Relaxed structures from a DFT study of Ag on In's site in In2O3 (Ia-3)

They can include metastable forms and reference structures, such as a clean host or a free molecule. Learned potentials proposed many of the starting structures, and made any amorphous part.

A periodic cell (AgIn31O48), relaxed in DD-RSH-CAM:
80
Lattice="0 0 -10.1568 0 10.1568 0 10.1568 0 0" pbc="T T T"
In 5.072 5.102 -10.148
In 7.61 7.287 -10.141
In 2.543 7.99 -10.138
O 3.812 1.515 -9.402
O 6.493 3.758 -9.192
O 1.391 6.468 -9.175
O 8.785 8.81 -9.18
O 6.468 0.976 -8.751
O 9.197 1.424 -8.822
O 0.963 3.69 -8.824
O 3.715 4.158 -8.756
O 6.008 6.553 -8.792
O 8.78 6.053 -8.738
O 3.994 8.898 -8.696
O 1.357 9.223 -8.684
In 5.048 2.518 -8.017
In 10.139 7.591 -7.936
In 7.98 0 -7.618
In 2.186 5.079 -7.619
In 7.236 5.078 -7.619
Ag 2.724 10.153 -7.617
In 10.138 2.565 -7.301
In 5.047 7.638 -7.218
O 1.359 0.932 -6.554
O 3.997 1.262 -6.54
O 8.78 4.105 -6.498
O 3.715 5.998 -6.48
O 6.467 9.18 -6.486
O 6.009 3.605 -6.444
O 0.963 6.466 -6.413
O 9.197 8.732 -6.416
O 8.786 1.346 -6.057
O 1.391 3.688 -6.064
O 6.494 6.399 -6.044
O 3.811 8.643 -5.835
In 2.545 2.165 -5.1
In 7.611 2.87 -5.096
In 5.072 5.055 -5.088
In 10.148 5.063 -5.075
In 7.614 7.948 -5.069
In 5.072 10.109 -5.078
In 10.152 10.128 -5.066
In 2.552 7.231 -5.038
O 6.481 1.331 -4.146
O 3.661 3.697 -4.141
O 8.746 6.419 -4.098
O 1.406 8.799 -4.079
O 0.977 1.405 -3.769
O 3.733 0.971 -3.68
O 9.181 3.654 -3.737
O 6.435 4.095 -3.681
O 1.347 6.037 -3.656
O 4.128 6.437 -3.687
O 6.085 8.726 -3.694
O 8.814 9.178 -3.653
In 5.084 2.539 -2.899
In 0.003 7.614 -2.871
In 2.203 0 -2.541
In 7.27 0 -2.541
In 2.899 5.078 -2.54
In 7.955 5.078 -2.54
In 0.002 2.542 -2.21
In 5.083 7.618 -2.18
O 8.814 0.979 -1.427
O 6.086 1.431 -1.386
O 4.128 3.72 -1.393
O 1.347 4.119 -1.425
O 6.435 6.062 -1.399
O 3.732 9.186 -1.4
O 9.181 6.503 -1.343
O 0.977 8.751 -1.312
O 1.406 1.358 -1.001
O 8.746 3.738 -0.982
O 3.661 6.46 -0.939
O 6.48 8.826 -0.934
In 5.071 0.049 -0.004
In 10.152 0.029 -0.015
In 7.615 2.21 -0.011
In 2.552 2.926 -0.042
In 10.148 5.093 -0.005

A periodic cell (AgIn31O48, charge -1, net moment 1 μB), relaxed in DD-RSH-CAM:
80
Lattice="0 0 -10.1568 0 10.1568 0 10.1568 0 0" pbc="T T T"
In 5.068 0.007 -10.144
In 5.072 5.09 -10.149
In 7.606 7.276 -10.15
In 2.543 7.978 -10.136
O 3.799 1.474 -9.358
O 6.495 3.742 -9.19
O 1.407 6.417 -9.185
O 8.724 8.809 -9.185
O 9.191 1.421 -8.815
O 0.968 3.662 -8.816
O 6.043 6.506 -8.8
O 4.094 8.747 -8.81
O 1.289 9.149 -8.776
O 6.456 0.971 -8.745
O 3.723 4.143 -8.747
O 8.8 6.046 -8.743
In 5.054 2.515 -7.982
In 10.151 7.613 -7.963
Ag 2.747 0.001 -7.619
In 7.968 0 -7.618
In 2.189 5.078 -7.618
In 7.254 5.078 -7.618
In 10.151 2.543 -7.274
In 5.054 7.641 -7.255
O 1.289 1.008 -6.46
O 8.801 4.11 -6.494
O 3.723 6.014 -6.49
O 6.456 9.185 -6.492
O 4.094 1.409 -6.428
O 6.042 3.65 -6.437
O 0.968 6.495 -6.421
O 9.19 8.736 -6.422
O 8.724 1.349 -6.052
O 1.406 3.74 -6.052
O 6.496 6.415 -6.047
O 3.799 8.682 -5.88
In 10.151 0.001 -5.075
In 2.544 2.179 -5.101
In 7.606 2.881 -5.087
In -0.001 5.079 -5.08
In 5.072 5.066 -5.088
In 2.553 7.257 -5.059
In 7.611 7.964 -5.08
In 5.068 10.15 -5.093
O 6.488 1.343 -4.117
O 3.657 3.72 -4.119
O 8.741 6.426 -4.104
O 1.405 8.807 -4.102
O 3.729 0.978 -3.653
O 0.972 1.417 -3.727
O 9.181 3.663 -3.733
O 6.428 4.103 -3.669
O 1.347 6.048 -3.657
O 4.122 6.457 -3.705
O 6.074 8.736 -3.712
O 8.811 9.185 -3.66
In 5.075 2.535 -2.889
In 0 7.621 -2.884
In 2.194 0 -2.54
In 7.267 0 -2.54
In 2.895 5.078 -2.54
In 7.958 5.079 -2.54
In 0.001 2.536 -2.196
In 5.075 7.622 -2.192
O 8.811 0.972 -1.42
O 6.075 1.42 -1.369
O 4.122 3.7 -1.376
O 1.347 4.109 -1.422
O 6.428 6.053 -1.411
O 0.972 8.739 -1.353
O 3.729 9.179 -1.428
O 9.181 6.494 -1.348
O 1.406 1.349 -0.978
O 8.741 3.731 -0.976
O 3.658 6.438 -0.962
O 6.488 8.813 -0.963
In 10.152 -0.001 -0.006
In 7.611 2.193 0
In 2.554 2.899 -0.021
In -0.001 5.079 0

A periodic cell (AgIn31O48, charge -2), relaxed in DD-RSH-CAM:
80
Lattice="0 0 -10.1568 0 10.1568 0 10.1568 0 0" pbc="T T T"
In 7.603 2.177 -10.152
In 7.596 7.266 -10.154
In 5.068 5.086 -10.147
In 2.542 7.965 -10.134
In 5.066 10.13 -10.138
O 3.841 1.481 -9.373
O 6.498 3.726 -9.192
O 1.419 6.371 -9.196
O 8.672 8.806 -9.186
O 4.22 8.563 -8.959
O 1.226 9.07 -8.856
O 9.183 1.419 -8.814
O 0.967 3.646 -8.814
O 6.079 6.46 -8.797
O 6.452 0.959 -8.743
O 3.723 4.142 -8.747
O 8.818 6.041 -8.748
In 5.059 2.515 -7.968
In 10.153 7.619 -7.973
Ag 2.836 0.026 -7.635
In 2.189 5.078 -7.619
In 7.27 5.078 -7.62
In 7.958 10.155 -7.617
In 10.148 2.539 -7.263
In 5.054 7.642 -7.276
O 8.815 4.115 -6.491
O 3.725 6.014 -6.497
O 6.447 9.19 -6.498
O 1.211 1.092 -6.368
O 6.074 3.691 -6.443
O 0.967 6.511 -6.423
O 9.179 8.736 -6.423
O 4.203 1.576 -6.301
O 8.661 1.348 -6.052
O 1.419 3.787 -6.042
O 6.498 6.425 -6.046
O 3.829 8.679 -5.878
In 5.059 0.022 -5.105
In 10.14 0.019 -5.075
In 2.539 2.189 -5.102
In 7.592 2.888 -5.085
In 0.003 5.09 -5.08
In 5.066 5.069 -5.095
In 2.555 7.279 -5.077
In 7.6 7.975 -5.088
O 6.491 1.35 -4.094
O 3.652 3.735 -4.099
O 8.735 6.43 -4.108
O 1.401 8.811 -4.118
O 0.962 1.422 -3.682
O 9.177 3.668 -3.73
O 6.422 4.108 -3.666
O 1.348 6.055 -3.66
O 4.119 6.463 -3.718
O 6.069 8.743 -3.722
O 8.806 9.193 -3.666
O 3.719 0.982 -3.634
In 5.064 2.527 -2.884
In 10.154 7.623 -2.901
In 2.186 0 -2.54
In 7.26 -0.001 -2.542
In 2.893 5.077 -2.542
In 7.957 5.077 -2.541
In 10.152 2.532 -2.179
In 5.064 7.626 -2.201
O 3.722 9.174 -1.455
O 8.808 0.964 -1.415
O 6.073 1.41 -1.364
O 4.121 3.693 -1.37
O 1.348 4.1 -1.419
O 6.422 6.047 -1.419
O 9.179 6.488 -1.353
O 0.964 8.732 -1.391
O 1.402 1.343 -0.955
O 8.735 3.725 -0.973
O 3.652 6.419 -0.987
O 6.499 8.803 -0.992
In 2.558 2.88 -0.007
In 0.003 5.067 0
In 10.147 10.137 -0.001

A periodic cell (AgIn31O48, net moment 2 μB), relaxed in DD-RSH-CAM:
80
Lattice="0 0 -10.1568 0 10.1568 0 10.1568 0 0" pbc="T T T"
In 0.019 0.005 -10.151
In 7.626 7.275 -10.153
In 2.542 7.969 -10.152
O 3.683 1.371 -9.22
O 6.503 3.737 -9.186
O 1.423 6.421 -9.182
O 8.756 8.812 -9.182
O 9.195 1.417 -8.81
O 0.976 3.668 -8.811
O 6.05 6.504 -8.807
O 4.128 8.756 -8.8
O 1.365 9.165 -8.751
O 6.44 0.975 -8.743
O 3.737 4.107 -8.742
O 8.812 6.054 -8.739
In 5.087 2.538 -7.977
In 0.015 7.618 -7.959
In 2.2 5.077 -7.616
In 7.277 5.077 -7.616
Ag 2.911 10.156 -7.617
In 7.976 10.155 -7.617
In 0.016 2.536 -7.275
In 5.087 7.616 -7.256
O 1.365 0.989 -6.481
O 8.812 4.1 -6.495
O 3.738 6.046 -6.492
O 6.44 9.179 -6.489
O 4.128 1.397 -6.434
O 6.049 3.649 -6.426
O 0.976 6.486 -6.422
O 9.195 8.737 -6.423
O 8.757 1.342 -6.051
O 1.423 3.732 -6.05
O 6.504 6.417 -6.047
O 3.682 8.782 -6.013
In 2.542 2.185 -5.081
In 7.626 2.879 -5.08
In 0.003 5.072 -5.077
In 5.084 5.073 -5.078
In 2.536 7.259 -5.073
In 7.63 7.958 -5.076
In 0.018 10.149 -5.082
In 5.091 10.143 -5.072
O 6.502 1.343 -4.108
O 3.669 3.723 -4.111
O 8.748 6.421 -4.103
O 1.422 8.803 -4.098
O 3.741 0.97 -3.668
O 0.98 1.41 -3.73
O 9.188 3.659 -3.731
O 6.432 4.102 -3.664
O 1.351 6.045 -3.659
O 4.112 6.486 -3.727
O 6.063 8.734 -3.726
O 8.819 9.182 -3.663
In 5.085 2.538 -2.885
In 0.006 7.617 -2.88
In 2.893 5.077 -2.538
In 7.967 5.077 -2.538
In 2.203 10.155 -2.538
In 7.285 10.155 -2.538
In 0.006 2.537 -2.197
In 5.085 7.615 -2.192
O 8.82 0.972 -1.413
O 6.063 1.419 -1.351
O 1.351 4.109 -1.417
O 6.432 6.051 -1.412
O 3.742 9.184 -1.409
O 4.112 3.668 -1.35
O 9.189 6.494 -1.346
O 0.98 8.743 -1.346
O 1.422 1.35 -0.978
O 8.748 3.732 -0.974
O 3.669 6.431 -0.965
O 6.501 8.811 -0.968
In 5.091 0.01 -0.004
In 7.63 2.195 0
In 2.535 2.894 -0.004
In 0.004 5.082 0.001
In 5.084 5.08 0.001

A periodic cell (AgIn31O48, charge +2), relaxed in HSE06:
80
Lattice="0 0 -10.1568 0 10.1568 0 10.1568 0 0" pbc="T T T"
In 7.624 7.272 -10.154
O 3.672 1.382 -9.26
O 6.488 3.747 -9.17
O 1.404 6.45 -9.165
O 8.787 8.812 -9.179
O 9.182 1.421 -8.818
O 0.947 3.688 -8.816
O 5.999 6.542 -8.833
O 6.419 0.971 -8.73
O 3.722 4.059 -8.725
O 8.779 6.053 -8.725
O 4.032 8.915 -8.678
O 1.398 9.212 -8.675
In 5.106 2.535 -7.956
In 10.134 7.589 -7.932
In 2.186 5.072 -7.612
In 7.255 5.072 -7.612
Ag 2.787 10.151 -7.614
In 7.98 10.15 -7.613
In 10.134 2.555 -7.293
In 5.106 7.609 -7.27
O 1.399 0.931 -6.55
O 4.032 1.228 -6.549
O 8.779 4.091 -6.499
O 3.722 6.087 -6.499
O 6.419 9.173 -6.494
O 5.998 3.601 -6.391
O 0.947 6.455 -6.408
O 9.182 8.722 -6.407
O 1.404 3.693 -6.06
O 6.489 6.396 -6.055
O 8.787 1.332 -6.046
O 3.671 8.76 -5.966
In 5.141 0.004 -5.055
In 2.526 2.184 -5.065
In 7.623 2.871 -5.07
In 10.126 5.046 -5.066
In 5.069 5.073 -5.064
In 7.623 7.931 -5.063
In 10.148 10.123 -5.054
In 2.461 7.194 -5.036
O 6.514 1.336 -4.105
O 3.645 3.723 -4.118
O 8.726 6.402 -4.096
O 1.425 8.792 -4.09
O 0.981 1.396 -3.755
O 3.751 0.964 -3.696
O 9.173 3.637 -3.735
O 6.41 4.099 -3.655
O 4.083 6.498 -3.733
O 6.051 8.717 -3.728
O 1.31 6.018 -3.634
O 8.814 9.166 -3.642
In 5.081 2.546 -2.876
In 10.143 7.608 -2.857
In 2.872 5.072 -2.534
In 7.945 5.072 -2.534
In 7.29 10.15 -2.534
In 2.216 10.15 -2.534
In 10.143 2.536 -2.211
In 5.081 7.598 -2.192
O 8.814 0.979 -1.426
O 1.31 4.125 -1.434
O 6.411 6.044 -1.412
O 3.752 9.18 -1.374
O 6.05 1.425 -1.34
O 4.083 3.645 -1.335
O 9.173 6.507 -1.333
O 0.981 8.747 -1.314
O 1.426 1.352 -0.979
O 8.726 3.742 -0.972
O 3.646 6.421 -0.951
O 6.514 8.807 -0.962
In 10.149 0.021 -0.014
In 7.623 2.213 -0.005
In 2.462 2.949 -0.031
In 5.069 5.071 -0.004
In 10.126 5.097 -0.002
In 2.526 7.959 -0.004
In 5.141 10.138 -0.012

A periodic cell (AgIn31O48, charge +1, net moment 1 μB), relaxed in HSE06:
80
Lattice="0 0 -10.1568 0 10.1568 0 10.1568 0 0" pbc="T T T"
In 7.621 7.282 -10.149
O 3.665 1.386 -9.261
O 6.496 3.755 -9.188
O 1.406 6.461 -9.178
O 8.797 8.817 -9.186
O 9.188 1.427 -8.828
O 0.958 3.688 -8.831
O 3.726 4.092 -8.75
O 6.002 6.551 -8.812
O 6.43 0.982 -8.748
O 8.786 6.055 -8.735
O 4.049 8.888 -8.717
O 1.408 9.228 -8.696
In 5.083 2.536 -7.986
In 10.15 7.592 -7.939
Ag 2.813 0.009 -7.638
In 2.192 5.073 -7.62
In 7.252 5.079 -7.617
In 7.978 10.155 -7.623
In 10.141 2.562 -7.305
In 5.07 7.619 -7.234
O 1.404 0.938 -6.572
O 4.046 1.274 -6.542
O 8.789 4.101 -6.508
O 3.729 6.014 -6.5
O 6.451 9.178 -6.497
O 6.014 3.602 -6.417
O 0.967 6.469 -6.416
O 9.203 8.728 -6.42
O 8.795 1.336 -6.059
O 1.405 3.693 -6.067
O 6.498 6.397 -6.049
O 3.713 8.724 -5.953
In 2.538 2.178 -5.089
In 7.622 2.862 -5.086
In 5.076 5.061 -5.078
In 10.146 5.06 -5.079
In 2.531 7.237 -5.059
In 7.626 7.941 -5.075
In 0.005 10.123 -5.073
In 5.086 10.105 -5.072
O 6.495 1.321 -4.135
O 3.653 3.707 -4.133
O 8.739 6.41 -4.105
O 1.422 8.801 -4.092
O 0.976 1.406 -3.777
O 3.742 0.959 -3.694
O 9.181 3.645 -3.746
O 6.424 4.093 -3.667
O 1.339 6.034 -3.657
O 4.114 6.466 -3.716
O 6.069 8.713 -3.718
O 8.819 9.174 -3.655
In 5.081 2.536 -2.898
In 0.001 7.61 -2.874
In 2.887 5.073 -2.545
In 7.951 5.077 -2.544
In 2.209 10.152 -2.549
In 7.281 10.151 -2.546
In 10.154 2.542 -2.221
In 5.086 7.604 -2.192
O 8.815 0.98 -1.437
O 6.054 1.429 -1.359
O 4.105 3.667 -1.361
O 1.329 4.125 -1.437
O 6.425 6.052 -1.411
O 3.747 9.187 -1.401
O 9.181 6.51 -1.343
O 0.978 8.748 -1.319
O 1.425 1.357 -1.002
O 8.734 3.744 -0.983
O 3.655 6.435 -0.948
O 6.503 8.819 -0.947
In 0.001 0.029 -0.021
In 5.105 0.017 -0.018
In 7.62 2.215 -0.016
In 2.509 2.927 -0.035
In 5.075 5.086 -0.003
In 10.14 5.098 -0.011
In 2.539 7.973 -0.007

A periodic cell (AgIn31O48, charge +2), relaxed in DD-RSH-CAM:
80
Lattice="0 0 -10.1568 0 10.1568 0 10.1568 0 0" pbc="T T T"
In 7.621 7.278 -10.15
O 6.484 3.744 -9.179
O 1.396 6.466 -9.163
O 8.82 8.814 -9.169
O 3.525 1.297 -9.109
O 9.182 1.412 -8.809
O 0.949 3.7 -8.812
O 6.003 6.53 -8.815
O 6.408 0.984 -8.747
O 3.716 4.063 -8.74
O 8.775 6.056 -8.732
O 4.108 8.901 -8.69
O 1.5 9.22 -8.661
In 5.095 2.554 -7.984
In 10.138 7.58 -7.926
In 2.184 5.072 -7.612
In 7.254 5.072 -7.612
In 7.97 10.15 -7.612
Ag 2.94 10.151 -7.613
In 10.137 2.565 -7.299
In 5.094 7.59 -7.242
O 1.5 0.922 -6.562
O 4.107 1.242 -6.537
O 8.774 4.088 -6.492
O 3.716 6.08 -6.485
O 6.407 9.159 -6.477
O 6.002 3.612 -6.409
O 0.949 6.443 -6.413
O 9.182 8.731 -6.416
O 8.82 1.33 -6.056
O 1.396 3.677 -6.062
O 3.524 8.846 -6.117
O 6.484 6.399 -6.045
In 2.523 2.186 -5.052
In 7.621 2.865 -5.074
In 10.128 5.048 -5.064
In 5.069 5.069 -5.062
In 2.477 7.225 -5.059
In 7.623 7.933 -5.06
In -0.001 10.111 -5.058
In 5.108 10.121 -5.044
O 6.496 1.329 -4.115
O 3.653 3.712 -4.115
O 8.731 6.407 -4.092
O 1.413 8.787 -4.077
O 0.973 1.389 -3.763
O 3.734 0.953 -3.706
O 9.168 3.643 -3.733
O 6.414 4.093 -3.663
O 1.321 6.027 -3.652
O 4.079 6.495 -3.729
O 6.037 8.718 -3.721
O 8.803 9.163 -3.651
In 5.077 2.545 -2.887
In 10.142 7.602 -2.859
In 2.866 5.072 -2.534
In 7.944 5.072 -2.534
In 2.198 10.15 -2.534
In 7.281 10.15 -2.534
In 10.142 2.542 -2.209
In 5.077 7.598 -2.181
O 8.803 0.982 -1.416
O 1.321 4.116 -1.416
O 6.414 6.051 -1.404
O 3.735 9.191 -1.364
O 6.037 1.424 -1.347
O 4.079 3.65 -1.339
O 9.169 6.501 -1.335
O 0.973 8.755 -1.305
O 1.414 1.357 -0.991
O 8.731 3.737 -0.976
O 3.654 6.431 -0.953
O 6.496 8.814 -0.952
In 0 0.033 -0.01
In 5.108 0.022 -0.024
In 7.623 2.212 -0.008
In 2.477 2.919 -0.009
In 5.069 5.074 -0.007
In 10.128 5.096 -0.004
In 2.523 7.957 -0.016

A periodic cell (AgIn31O48, charge +1, net moment 1 μB), relaxed in DD-RSH-CAM:
80
Lattice="0 0 -10.1568 0 10.1568 0 10.1568 0 0" pbc="T T T"
In 5.064 5.087 -10.141
In 7.624 7.265 -10.142
O 3.829 1.497 -9.499
O 6.481 3.745 -9.174
O 1.395 6.466 -9.181
O 8.788 8.81 -9.18
O 6.445 0.975 -8.756
O 9.19 1.423 -8.82
O 0.942 3.709 -8.825
O 3.703 4.063 -8.757
O 5.99 6.55 -8.79
O 8.774 6.055 -8.737
O 4.021 8.966 -8.7
O 1.381 9.221 -8.708
In 5.119 2.538 -7.951
In 10.148 7.594 -7.938
In 2.186 5.071 -7.611
In 7.244 5.093 -7.602
Ag 2.739 10.152 -7.623
In 7.991 10.153 -7.614
In 10.126 2.566 -7.295
In 5.06 7.635 -7.211
O 1.381 0.941 -6.554
O 4.017 1.255 -6.609
O 8.778 4.105 -6.493
O 3.718 5.983 -6.493
O 6.478 9.184 -6.491
O 6.03 3.618 -6.411
O 0.967 6.46 -6.425
O 9.214 8.735 -6.422
O 8.793 1.345 -6.053
O 1.384 3.682 -6.067
O 6.492 6.404 -6.039
O 3.814 8.641 -5.856
In 2.529 2.171 -5.093
In 7.624 2.866 -5.074
In 5.075 5.056 -5.076
In 10.147 5.067 -5.079
In 2.551 7.23 -5.053
In 7.625 7.948 -5.074
In 0.006 10.123 -5.067
In 5.076 10.096 -5.083
O 6.474 1.326 -4.145
O 3.662 3.687 -4.139
O 8.747 6.419 -4.1
O 1.416 8.795 -4.088
O 0.977 1.399 -3.755
O 3.727 0.959 -3.713
O 9.18 3.656 -3.738
O 6.429 4.086 -3.664
O 1.353 6.041 -3.672
O 4.126 6.426 -3.69
O 6.085 8.72 -3.697
O 8.818 9.177 -3.665
In 5.074 2.526 -2.903
In 0.005 7.617 -2.882
In 2.892 5.076 -2.556
In 7.283 10.153 -2.566
In 7.952 5.079 -2.545
In 2.212 10.154 -2.545
In 10.14 2.537 -2.219
In 5.094 7.584 -2.198
O 1.308 4.157 -1.454
O 8.803 0.981 -1.43
O 6.058 1.404 -1.371
O 4.088 3.678 -1.368
O 6.431 6.034 -1.387
O 9.179 6.51 -1.351
O 3.752 9.176 -1.392
O 0.982 8.769 -1.327
O 1.412 1.384 -0.978
O 8.735 3.737 -0.98
O 6.529 8.781 -0.969
O 3.666 6.444 -0.933
In 2.45 3.011 -0.068
In 10.145 0.027 -0.019
In 7.616 2.209 -0.015
In 10.124 5.115 -0.01
In 2.532 7.983 -0.006
In 5.181 10.085 -0.025
